Relaxed structures: Mn2Fe2PdNi3

Films of Mn2Fe2PdNi3 with (110) faces were cut to different thicknesses. Each has the bulk's composition, and bare surfaces. Indices refer to the conventional cell of the ordered crystal (P4/mmm). The in-plane lattice was held at the bulk's, and all atoms relaxed.

Mn2Fe2PdNi3 (P4/mmm), spin-polarized, relaxed in r2SCAN:
{"group": "P4/mmm", "cell": {"a": 2.724, "c": 13.384}, "sites": [["Fe", "2g", 0, 0, 0.3613], ["Mn", "2g", 0, 0, 0.12], ["Ni", "1c", 0.5, 0.5, 0], ["Ni", "2h", 0.5, 0.5, 0.2412], ["Pd", "1d", 0.5, 0.5, 0.5]]}

The (110) surface of Mn2Fe2PdNi3 (P4/mmm), 3.7 Å film, spin-polarized, relaxed in PBEsol:
16
Lattice="13.6737 0 0 0 3.7264 0 0 0 14.8632" pbc="T T F"
Mn 1.617 1.863 6.38
Mn 12.057 1.863 6.38
Pd 6.837 0 6.485
Ni 0 0 6.631
Ni 3.24 0 6.633
Ni 10.434 0 6.633
Fe 4.919 1.863 6.619
Fe 8.755 1.863 6.619
Fe 4.919 0 8.244
Fe 8.755 0 8.244
Ni 0 1.863 8.232
Ni 3.24 1.863 8.23
Ni 10.434 1.863 8.23
Pd 6.837 1.863 8.378
Mn 1.617 0 8.483
Mn 12.057 0 8.483

The (110) surface of Mn2Fe2PdNi3 (P4/mmm), 3.7 Å film, spin-polarized, relaxed in r2SCAN:
16
Lattice="13.3827 0 0 0 3.8526 0 0 0 14.8632" pbc="T T F"
Mn 1.685 1.926 6.364
Fe 4.838 1.926 6.426
Fe 8.545 1.926 6.426
Mn 11.698 1.926 6.364
Pd 6.691 0 6.49
Ni 3.38 0 6.635
Ni 10.003 0 6.635
Ni 0 0 6.662
Ni 0 1.926 8.201
Ni 3.38 1.926 8.228
Ni 10.003 1.926 8.228
Fe 4.838 0 8.437
Fe 8.545 0 8.437
Pd 6.691 1.926 8.373
Mn 1.685 0 8.499
Mn 11.698 0 8.499

The (110) surface of Mn2Fe2PdNi3 (P4/mmm), 5.6 Å film, spin-polarized, relaxed in PBEsol:
24
Lattice="13.6737 0 0 0 3.7264 0 0 0 16.7264" pbc="T T F"
Mn 1.649 1.863 6.34
Mn 12.024 1.863 6.34
Pd 6.837 0 6.437
Ni 0 0 6.58
Ni 3.322 0 6.66
Ni 10.352 0 6.66
Fe 4.856 1.863 6.656
Fe 8.818 1.863 6.656
Mn 1.602 0 8.363
Fe 4.995 0 8.363
Fe 8.679 0 8.363
Mn 12.072 0 8.363
Ni 0 1.863 8.363
Ni 3.201 1.863 8.363
Pd 6.837 1.863 8.363
Ni 10.473 1.863 8.363
Ni 0 0 10.146
Ni 3.322 0 10.066
Ni 10.352 0 10.066
Fe 4.856 1.863 10.07
Fe 8.818 1.863 10.07
Pd 6.837 0 10.289
Mn 1.649 1.863 10.386
Mn 12.024 1.863 10.386

The (110) surface of Mn2Fe2PdNi3 (P4/mmm), 5.6 Å film, spin-polarized, relaxed in r2SCAN:
24
Lattice="13.3827 0 0 0 3.8526 0 0 0 16.7264" pbc="T T F"
Mn 1.622 1.926 6.249
Mn 11.761 1.926 6.249
Pd 6.691 0 6.431
Ni 0 0 6.473
Ni 3.238 0 6.626
Ni 10.145 0 6.626
Fe 4.687 1.926 6.614
Fe 8.695 1.926 6.614
Mn 1.526 0 8.363
Fe 4.878 0 8.363
Fe 8.505 0 8.363
Mn 11.857 0 8.363
Ni 0 1.926 8.363
Ni 3.08 1.926 8.363
Pd 6.691 1.926 8.363
Ni 10.302 1.926 8.363
Ni 3.238 0 10.1
Ni 10.145 0 10.1
Fe 4.687 1.926 10.113
Fe 8.695 1.926 10.113
Ni 0 0 10.253
Pd 6.691 0 10.295
Mn 1.622 1.926 10.477
Mn 11.761 1.926 10.477

The (110) surface of Mn2Fe2PdNi3 (P4/mmm), 7.5 Å film, spin-polarized, relaxed in PBEsol:
32
Lattice="13.6737 0 0 0 3.7264 0 0 0 18.5895" pbc="T T F"
Mn 1.701 1.863 6.31
Mn 11.972 1.863 6.31
Pd 6.837 0 6.443
Ni 0 0 6.551
Ni 3.329 0 6.683
Ni 10.345 0 6.683
Fe 4.849 1.863 6.679
Fe 8.825 1.863 6.679
Mn 1.589 0 8.319
Mn 12.085 0 8.319
Ni 0 1.863 8.309
Pd 6.837 1.863 8.319
Fe 4.961 0 8.413
Fe 8.713 0 8.413
Ni 3.225 1.863 8.41
Ni 10.449 1.863 8.41
Ni 3.225 0 10.18
Ni 10.449 0 10.18
Fe 4.961 1.863 10.177
Fe 8.713 1.863 10.177
Ni 0 0 10.281
Pd 6.837 0 10.27
Mn 1.589 1.863 10.27
Mn 12.085 1.863 10.27
Fe 4.849 0 11.91
Fe 8.825 0 11.91
Ni 3.329 1.863 11.907
Ni 10.345 1.863 11.907
Ni 0 1.863 12.039
Pd 6.837 1.863 12.147
Mn 1.701 0 12.28
Mn 11.972 0 12.28

The (110) surface of Mn2Fe2PdNi3 (P4/mmm), 7.5 Å film, spin-polarized, relaxed in r2SCAN:
32
Lattice="13.3827 0 0 0 3.8526 0 0 0 18.5895" pbc="T T F"
Mn 1.677 1.926 6.184
Mn 11.706 1.926 6.184
Ni 0 0 6.393
Pd 6.691 0 6.453
Ni 3.282 0 6.605
Ni 10.101 0 6.605
Fe 4.696 1.926 6.585
Fe 8.687 1.926 6.585
Mn 1.521 0 8.272
Mn 11.861 0 8.272
Ni 0 1.926 8.25
Pd 6.691 1.926 8.308
Fe 4.815 0 8.417
Fe 8.567 0 8.417
Ni 3.09 1.926 8.36
Ni 10.293 1.926 8.36
Ni 3.09 0 10.229
Ni 10.293 0 10.229
Fe 4.815 1.926 10.172
Fe 8.567 1.926 10.172
Ni 0 0 10.34
Pd 6.691 0 10.282
Mn 1.521 1.926 10.318
Mn 11.861 1.926 10.318
Fe 4.696 0 12.004
Fe 8.687 0 12.004
Ni 3.282 1.926 11.985
Ni 10.101 1.926 11.985
Pd 6.691 1.926 12.136
Ni 0 1.926 12.196
Mn 1.677 0 12.405
Mn 11.706 0 12.405

The (110) surface of Mn2Fe2PdNi3 (P4/mmm), 9.3 Å film, spin-polarized, relaxed in PBEsol:
40
Lattice="13.6737 0 0 0 3.7264 0 0 0 20.4527" pbc="T T F"
Mn 1.72 1.863 6.297
Mn 11.953 1.863 6.297
Pd 6.837 0 6.454
Ni 0 0 6.552
Ni 3.353 0 6.672
Ni 10.321 0 6.672
Fe 4.866 1.863 6.677
Fe 8.807 1.863 6.677
Mn 1.618 0 8.301
Mn 12.056 0 8.301
Ni 0 1.863 8.288
Pd 6.837 1.863 8.338
Fe 4.957 0 8.413
Fe 8.717 0 8.413
Ni 3.246 1.863 8.417
Ni 10.428 1.863 8.417
Ni 0 0 10.226
Ni 3.255 0 10.226
Pd 6.837 0 10.226
Ni 10.419 0 10.226
Mn 1.587 1.863 10.226
Fe 4.929 1.863 10.226
Fe 8.744 1.863 10.226
Mn 12.086 1.863 10.226
Fe 4.957 0 12.04
Fe 8.717 0 12.04
Ni 3.246 1.863 12.036
Ni 10.428 1.863 12.036
Pd 6.837 1.863 12.115
Mn 1.618 0 12.152
Mn 12.056 0 12.152
Ni 0 1.863 12.165
Ni 3.353 0 13.781
Ni 10.321 0 13.781
Fe 4.866 1.863 13.776
Fe 8.807 1.863 13.776
Ni 0 0 13.901
Pd 6.837 0 13.998
Mn 1.72 1.863 14.155
Mn 11.953 1.863 14.155

The (110) surface of Mn2Fe2PdNi3 (P4/mmm), 9.3 Å film, spin-polarized, relaxed in r2SCAN:
40
Lattice="13.3827 0 0 0 3.8526 0 0 0 20.4527" pbc="T T F"
Mn 1.718 1.926 6.123
Mn 11.664 1.926 6.123
Ni 0 0 6.329
Pd 6.691 0 6.471
Ni 3.332 0 6.572
Ni 10.051 0 6.572
Fe 4.75 1.926 6.593
Fe 8.633 1.926 6.593
Mn 1.54 0 8.192
Mn 11.843 0 8.192
Ni 0 1.926 8.159
Ni 3.099 1.926 8.33
Pd 6.691 1.926 8.35
Ni 10.283 1.926 8.33
Fe 4.793 0 8.445
Fe 8.589 0 8.445
Ni 0 0 10.226
Ni 3.047 0 10.226
Pd 6.691 0 10.226
Ni 10.336 0 10.226
Mn 1.498 1.926 10.226
Fe 4.746 1.926 10.226
Fe 8.637 1.926 10.226
Mn 11.884 1.926 10.226
Fe 4.793 0 12.008
Fe 8.589 0 12.008
Ni 3.099 1.926 12.122
Pd 6.691 1.926 12.103
Ni 10.283 1.926 12.122
Mn 1.54 0 12.261
Mn 11.843 0 12.261
Ni 0 1.926 12.294
Ni 3.332 0 13.881
Ni 10.051 0 13.881
Fe 4.75 1.926 13.859
Fe 8.633 1.926 13.859
Pd 6.691 0 13.981
Ni 0 0 14.124
Mn 1.718 1.926 14.33
Mn 11.664 1.926 14.33
